Ca3SiO5 (I4/mcm)

Ca3SiO5 was built from Ba3SiO5 (I4/mcm) by replacing Ba by Ca.

The geometry is from HSE06 (VASP, 520 eV cutoff) under symmetry constraints. Single-point runs followed with rSCAN (VASP). Values from r2SCAN (VASP) and the machine-learned potential MACE-MPA-0 follow a separate relaxation.

Computing times, on virtual CPUs of a shared Intel Xeon server
Method | k-points | One run
HSE06 (VASP) | 2×2×2 | 6.2 min on 6 CPUs
r2SCAN (VASP) | 4×4×4 | 2.8 min on 2 CPUs
rSCAN (VASP) | 4×4×4 | 4.3 min on 2 CPUs
TASK (VASP) | 4×4×4 | 14 min on 2 CPUs
RS-DDH (VASP) | 2×2×2 | 2.3 min on 8 CPUs
MACE-MPA-0 | n/a | under 1 s on 1 CPU
One run is the wall time to compute the 18-atom cell from scratch, at fixed geometry with those k-points, plus any analysis of its bands, orbitals and charges, which differs between methods. One run of RS-DDH (VASP) leaves out the run for its permittivity. Semilocal runs correct the energies, forces and stresses of HSE06 (VASP) for a coarse k-mesh, and a single run's time leaves them out.

The HSE06 k-mesh is coarse, which can put its gap about 0.1 eV off.

Property | Method and value
Band gap (eV) | HSE06 gives 5.73, r2SCAN gives 4.72, rSCAN gives 4.75
Formation energy (eV/atom) | HSE06 gives −3.088, r2SCAN gives −3.271, MACE-MPA-0 gives −3.116
Volume per atom (Å³) | HSE06 gives 12.29, r2SCAN gives 12.23, MACE-MPA-0 gives 12.66
Bulk modulus (GPa) | MACE-MPA-0 gives 95
Harmonic-mean electron mass (m_e) | r2SCAN gives 1.371

In HSE06 the valence edge is mainly O p.

At 0 K, MACE-MPA-0 finds it unstable, with imaginary vibration at the zone centre (down to 87i cm⁻¹).

The crystal is tetragonal (I4/mcm). Its primitive cell in extended XYZ format, in Å:
18
Lattice="-3.2466 3.2466 5.248 3.2466 -3.2466 5.248 3.2466 3.2466 -5.248" pbc="T T T"
O 0 0 0
O 0 0 5.248
O 0.901 4.147 3.627
O 2.346 -0.901 1.621
O 2.346 0.901 3.627
O 0.901 2.346 1.621
O -0.901 2.346 3.627
O 4.147 0.901 1.621
O 4.147 -0.901 3.627
O -0.901 4.147 1.621
Si 0 3.247 2.624
Si 3.247 0 2.624
Ca 0 0 2.624
Ca 0 0 7.872
Ca 1.195 4.442 0
Ca 2.052 -1.195 5.248
Ca 2.052 1.195 0
Ca 1.195 2.052 5.248